Relaxed structures: WMoN2

Films of WMoN2 with (110) faces were cut to different thicknesses. Each has the bulk's composition, and bare surfaces. Indices refer to the conventional cell of the ordered crystal (Pmm2). On the hexagonal axes of the simpler crystal in which Mo and W aren't told apart, (110) is of the type {11-22}. The in-plane lattice was held at the bulk's, and all atoms relaxed.

WMoN2 (Pmm2), relaxed in PBEsol:
{"group": "Pmm2", "cell": {"a": 2.844, "b": 2.849, "c": 9.858}, "sites": [["Mo", "1b", 0, 0.5, 0.9981], ["Mo", "1d", 0.5, 0.5, 0.7499], ["N", "1a", 0, 0, 0.1694], ["N", "1a", 0, 0, 0.664], ["N", "1c", 0.5, 0, 0.4175], ["N", "1c", 0.5, 0, 0.9157], ["W", "1b", 0, 0.5, 0.5016], ["W", "1d", 0.5, 0.5, 0.2504]]}

The (110) surface of WMoN2 (Pmm2), 5.0 Å film, relaxed in PBEsol:
20
Lattice="9.8585 0 0 0 4.0255 0 0 0 17.0254" pbc="T T F"
Mo 0.012 1.047 6.625
W 4.935 1.053 6.616
N 0.794 3.217 6.627
N 5.727 3.196 6.601
Mo 2.482 0.008 7.528
W 7.408 0.006 7.515
N 3.317 2.063 7.526
N 8.198 2.066 7.536
N 0.834 1.011 8.513
N 5.769 1.011 8.513
W 4.899 3.024 8.513
Mo 9.839 3.024 8.513
Mo 2.482 2.015 9.497
W 7.408 2.017 9.511
N 3.317 3.985 9.5
N 8.198 3.982 9.489
Mo 0.012 0.976 10.4
W 4.935 0.97 10.41
N 0.794 2.831 10.398
N 5.727 2.852 10.425

The (110) surface of WMoN2 (Pmm2), 7.0 Å film, relaxed in PBEsol:
28
Lattice="9.8585 0 0 0 4.0255 0 0 0 19.0381" pbc="T T F"
W 4.944 1.084 6.64
N 0.784 3.237 6.627
N 5.72 3.207 6.594
Mo 0.012 1.081 6.661
Mo 2.461 0.018 7.524
W 7.383 0.015 7.512
N 3.303 2.072 7.527
N 8.182 2.078 7.541
N 0.85 1.02 8.537
N 5.767 1.022 8.537
W 4.903 3.059 8.513
Mo 9.848 3.059 8.524
N 3.317 0.007 9.519
N 8.21 0.007 9.519
Mo 2.525 2.02 9.519
W 7.44 2.02 9.519
W 4.903 0.98 10.525
Mo 9.848 0.98 10.514
N 0.85 3.019 10.501
N 5.767 3.017 10.501
N 3.303 1.967 11.512
N 8.182 1.961 11.498
Mo 2.461 4.021 11.514
W 7.383 4.024 11.526
N 0.784 0.802 12.411
N 5.72 0.832 12.444
Mo 0.012 2.958 12.377
W 4.944 2.955 12.399

The (110) surface of WMoN2 (Pmm2), 9.1 Å film, relaxed in PBEsol:
36
Lattice="9.8585 0 0 0 4.0255 0 0 0 21.0509" pbc="T T F"
N 0.773 3.227 6.637
N 5.715 3.195 6.6
Mo 0.007 1.083 6.679
W 4.941 1.082 6.654
Mo 2.465 0.008 7.522
W 7.382 0.005 7.516
N 3.314 2.074 7.505
N 8.18 2.076 7.539
N 0.864 1.015 8.527
N 5.774 1.017 8.534
W 4.893 3.07 8.524
Mo 9.839 3.073 8.542
N 3.297 0.023 9.52
N 8.199 0.02 9.532
Mo 2.508 2.04 9.504
W 7.428 2.033 9.51
Mo 0.021 1.015 10.525
W 4.909 1.015 10.525
N 0.835 3.028 10.525
N 5.744 3.028 10.525
N 3.297 2.006 11.531
N 8.199 2.01 11.519
Mo 2.508 4.015 11.547
W 7.428 4.022 11.541
N 0.864 1.014 12.524
N 5.774 1.012 12.517
W 4.893 2.986 12.527
Mo 9.839 2.982 12.509
Mo 2.465 2.022 13.528
W 7.382 2.025 13.535
N 3.314 3.981 13.546
N 8.18 3.979 13.512
Mo 0.007 0.947 14.372
W 4.941 0.948 14.397
N 0.773 2.829 14.414
N 5.715 2.86 14.451
